Computed properties of BeCdZn2Se4 (Pmm2)

This crystal was built from MgCdZn2Se4 (Pmm2; itself made from ZnSe by substitution) by replacing Mg by Be.

How was it computed?
The geometry is from r2SCAN (our DFT code, 500 eV cutoff) under symmetry constraints. Single-point runs followed with the hybrid HSE06 (VASP).

Computing times, on virtual CPUs of a shared AMD EPYC server
Method | k-points | One run
r2SCAN (our DFT code) | 7×7×2 | 76 s on 1 CPU
TASK (GPAW) | 7×7×2 | not given
TASK (VASP) | 7×7×2 | not given
DD-PBE0 (our DFT code) | 4×4×1 | 46 s on 1 CPU
HSE06 (VASP) | 4×4×1 | not given
One run is the wall time to compute the 8-atom cell from scratch, at fixed geometry with those k-points, plus any analysis of its bands, orbitals and charges, which differs between methods. One run of DD-PBE0 (our DFT code) leaves out the run for its permittivity.

For the thermal conductivity, force constants were fitted to randomly displaced supercells, with k-meshes of their own, for the phonons' Boltzmann equation with three-phonon, four-phonon and isotope scattering. The crystal is perfect, ordered and at its 0 K volume, and conduction and scattering by electrons are left out. With r2SCAN or PBEsol, half of about 90 measured crystals came within a fifth and nine in ten within a factor of 2, not counting the softest and most anharmonic, for which no value is given. A random alloy can conduct several times less than an ordered one, and tens of times less if its masses differ widely. A learned potential lacks long-range dipole forces, and is typically 10 to 25% from DFT.

Where are the atoms?
The crystal is orthorhombic, Pmm2 (No. 25), with a = 3.961 Å, b = 3.962 Å, c = 11.539 Å. Its sites are Be 1d (1/2, 1/2, 0.2615); Zn 1d (1/2, 1/2, 0.7383), 1a (0, 0, 0.4895); Se 1c (1/2, 0, 0.8618), 1b (0, 1/2, 0.6139), 1c (1/2, 0, 0.3643), 1b (0, 1/2, 0.1601); Cd 1a (0, 0, 0.0106).

What is known of its stability?
At 0 K, r2SCAN finds no imaginary vibration at the zone centre.

What does the calculation predict?
Method | Band gap (eV) | Formation energy (eV/atom) | Volume per atom (Å³) | Mean lattice thermal conductivity at 300 K (W/(m K))
r2SCAN | 1.91 | −0.808 | 22.64 | 7.87
HSE06 | 2.44 | n/a | n/a | n/a

In r2SCAN the gap is direct; the valence edge is mainly Se p; the conduction edge is mainly Zn s and Se s. LDA in the program GPAW disagrees on the band gap, giving 1.14 eV.